Relaxed structures: Hf2CN

In Hf2CN, one N atom in 6 (site 1 of 2) was replaced by H or S. All runs used one cell of 24 atoms, in which the atoms and the lattice relaxed.

H substituting for N (site 1 of 2) in Hf2CN (P2/m), 1 in 6, relaxed in r2SCAN (VASP):
{"group": "C2/m", "cell": {"a": 11.175, "b": 6.482, "c": 9.68, "beta": 124.95}, "sites": [["C", "4f", 0.25, 0.25, 0.5], ["C", "4i", 0.0007, 0.5, 0.8311], ["C", "4i", 0.0008, 0, 0.8325], ["H", "2c", 0, 0, 0.5], ["Hf", "4g", 0, 0.2486, 0], ["Hf", "4i", 0.2436, 0.5, 0.3302], ["Hf", "4i", 0.2486, 0, 0.3367], ["Hf", "4i", 0.2487, 0, 0.9991], ["Hf", "8j", 0.0003, 0.2556, 0.6703], ["N", "2d", 0, 0.5, 0.5], ["N", "8j", 0.2491, 0.2481, 0.1629]]}

H substituting for N (site 1 of 2) in Hf2CN (P2/m), 1 in 6, relaxed in PBEsol (Quantum ESPRESSO):
{"group": "C2/m", "cell": {"a": 11.13, "b": 6.457, "c": 9.638, "beta": 124.97}, "sites": [["C", "4f", 0.25, 0.25, 0.5], ["C", "4i", 0.0004, 0.5, 0.831], ["C", "4i", 0.0007, 0, 0.8323], ["H", "2c", 0, 0, 0.5], ["Hf", "4g", 0, 0.2486, 0], ["Hf", "4i", 0.2436, 0.5, 0.3297], ["Hf", "4i", 0.2488, 0, 0.9989], ["Hf", "4i", 0.249, 0, 0.336], ["Hf", "8j", 0.0004, 0.2556, 0.6704], ["N", "2d", 0, 0.5, 0.5], ["N", "8j", 0.2495, 0.2486, 0.1638]]}

S substituting for N (site 1 of 2) in Hf2CN (P2/m), 1 in 6, relaxed in r2SCAN (VASP):
{"group": "C2/m", "cell": {"a": 11.369, "b": 6.545, "c": 9.823, "beta": 125.29}, "sites": [["C", "4f", 0.25, 0.25, 0.5], ["C", "4i", 0.1643, 0.5, 0.1589], ["C", "4i", 0.1673, 0, 0.1672], ["Hf", "4g", 0, 0.2474, 0], ["Hf", "4i", 0.0863, 0, 0.3358], ["Hf", "4i", 0.0895, 0.5, 0.3245], ["Hf", "4i", 0.2498, 0.5, 0.998], ["Hf", "8j", 0.1797, 0.2379, 0.6791], ["N", "2c", 0, 0, 0.5], ["N", "8j", 0.0866, 0.2477, 0.8361], ["S", "2d", 0, 0.5, 0.5]]}

S substituting for N (site 1 of 2) in Hf2CN (P2/m), 1 in 6, relaxed in PBEsol (Quantum ESPRESSO):
{"group": "C2/m", "cell": {"a": 11.309, "b": 6.52, "c": 9.779, "beta": 125.27}, "sites": [["C", "4f", 0.25, 0.25, 0.5], ["C", "4i", 0.1639, 0.5, 0.1588], ["C", "4i", 0.1673, 0, 0.1674], ["Hf", "4g", 0, 0.2472, 0], ["Hf", "4i", 0.0855, 0, 0.3353], ["Hf", "4i", 0.0886, 0.5, 0.324], ["Hf", "4i", 0.2497, 0.5, 0.9977], ["Hf", "8j", 0.1787, 0.2379, 0.6787], ["N", "2c", 0, 0, 0.5], ["N", "8j", 0.0861, 0.2481, 0.8358], ["S", "2d", 0, 0.5, 0.5]]}
